Relaxed structures: ScTiPd6

In ScTiPd6, one Pd atom in 24 (next to 8 Pd and 4 Ti) was replaced by Co, Ag or Au. All runs used one cell of 32 atoms, in which the atoms and the lattice relaxed.

ScTiPd6 (P4/mmm), relaxed in HSE06:
{"group": "P4/mmm", "cell": {"a": 3.93, "c": 7.871}, "sites": [["Pd", "1c", 0.5, 0.5, 0], ["Pd", "1d", 0.5, 0.5, 0.5], ["Pd", "4i", 0, 0.5, 0.259], ["Sc", "1a", 0, 0, 0], ["Ti", "1b", 0, 0, 0.5]]}

Co substituting for Pd (next to 8 Pd and 4 Ti) in ScTiPd6 (P4/mmm), 1 in 24, spin-polarized, relaxed in r2SCAN:
{"group": "I4/mmm", "cell": {"a": 7.872, "c": 15.606}, "sites": [["Co", "2b", 0, 0, 0.5], ["Pd", "2a", 0, 0, 0], ["Pd", "4c", 0, 0.5, 0], ["Pd", "4d", 0, 0.5, 0.25], ["Pd", "4e", 0, 0, 0.2517], ["Pd", "16n", 0, 0.2477, 0.3824], ["Pd", "16n", 0, 0.2501, 0.1216], ["Sc", "8f", 0.25, 0.25, 0.25], ["Ti", "8h", 0.2489, 0.2489, 0]]}

Co substituting for Pd (next to 8 Pd and 4 Ti) in ScTiPd6 (P4/mmm), 1 in 24, spin-polarized, relaxed in PBEsol:
{"group": "I4/mmm", "cell": {"a": 7.803, "c": 15.517}, "sites": [["Co", "2b", 0, 0, 0.5], ["Pd", "2a", 0, 0, 0], ["Pd", "4c", 0, 0.5, 0], ["Pd", "4d", 0, 0.5, 0.25], ["Pd", "4e", 0, 0, 0.2512], ["Pd", "16n", 0, 0.2474, 0.3818], ["Pd", "16n", 0, 0.2502, 0.1216], ["Sc", "8f", 0.25, 0.25, 0.25], ["Ti", "8h", 0.2487, 0.2487, 0.5]]}

Ag substituting for Pd (next to 8 Pd and 4 Ti) in ScTiPd6 (P4/mmm), 1 in 24, relaxed in r2SCAN:
{"group": "I4/mmm", "cell": {"a": 7.902, "c": 15.652}, "sites": [["Ag", "2b", 0, 0, 0.5], ["Pd", "2a", 0, 0, 0], ["Pd", "4c", 0, 0.5, 0], ["Pd", "4d", 0, 0.5, 0.25], ["Pd", "4e", 0, 0, 0.2511], ["Pd", "16n", 0, 0.2499, 0.1213], ["Pd", "16n", 0, 0.251, 0.3796], ["Sc", "8f", 0.25, 0.25, 0.25], ["Ti", "8h", 0.2438, 0.2438, 0]]}

Ag substituting for Pd (next to 8 Pd and 4 Ti) in ScTiPd6 (P4/mmm), 1 in 24, relaxed in PBEsol:
{"group": "I4/mmm", "cell": {"a": 7.84, "c": 15.556}, "sites": [["Ag", "2b", 0, 0, 0.5], ["Pd", "2a", 0, 0, 0], ["Pd", "4c", 0, 0.5, 0], ["Pd", "4d", 0, 0.5, 0.25], ["Pd", "4e", 0, 0, 0.2509], ["Pd", "16n", 0, 0.2499, 0.1214], ["Pd", "16n", 0, 0.251, 0.3793], ["Sc", "8f", 0.25, 0.25, 0.25], ["Ti", "8h", 0.2445, 0.2445, 0]]}

Au substituting for Pd (next to 8 Pd and 4 Ti) in ScTiPd6 (P4/mmm), 1 in 24, relaxed in r2SCAN:
{"group": "I4/mmm", "cell": {"a": 7.892, "c": 15.695}, "sites": [["Au", "2b", 0, 0, 0.5], ["Pd", "2a", 0, 0, 0], ["Pd", "4c", 0, 0.5, 0], ["Pd", "4d", 0, 0.5, 0.25], ["Pd", "4e", 0, 0, 0.2502], ["Pd", "16n", 0, 0.2499, 0.121], ["Pd", "16n", 0, 0.2514, 0.3788], ["Sc", "8f", 0.25, 0.25, 0.25], ["Ti", "8h", 0.2454, 0.2454, 0]]}

Au substituting for Pd (next to 8 Pd and 4 Ti) in ScTiPd6 (P4/mmm), 1 in 24, relaxed in PBEsol:
{"group": "I4/mmm", "cell": {"a": 7.834, "c": 15.586}, "sites": [["Au", "2b", 0, 0, 0.5], ["Pd", "2a", 0, 0, 0], ["Pd", "4c", 0, 0.5, 0], ["Pd", "4d", 0, 0.5, 0.25], ["Pd", "4e", 0, 0, 0.2502], ["Pd", "16n", 0, 0.2499, 0.1212], ["Pd", "16n", 0, 0.2513, 0.3786], ["Sc", "8f", 0.25, 0.25, 0.25], ["Ti", "8h", 0.2457, 0.2457, 0]]}

Au substituting for Pd (next to 8 Pd and 4 Ti) in ScTiPd6 (P4/mmm), 1 in 24, relaxed in HSE06:
{"group": "I4/mmm", "cell": {"a": 7.892, "c": 15.677}, "sites": [["Au", "2b", 0, 0, 0.5], ["Pd", "2a", 0, 0, 0], ["Pd", "4c", 0, 0.5, 0], ["Pd", "4d", 0, 0.5, 0.25], ["Pd", "4e", 0, 0, 0.2502], ["Pd", "16n", 0, 0.2499, 0.1206], ["Pd", "16n", 0, 0.2513, 0.3792], ["Sc", "8f", 0.25, 0.25, 0.25], ["Ti", "8h", 0.2447, 0.2447, 0]]}
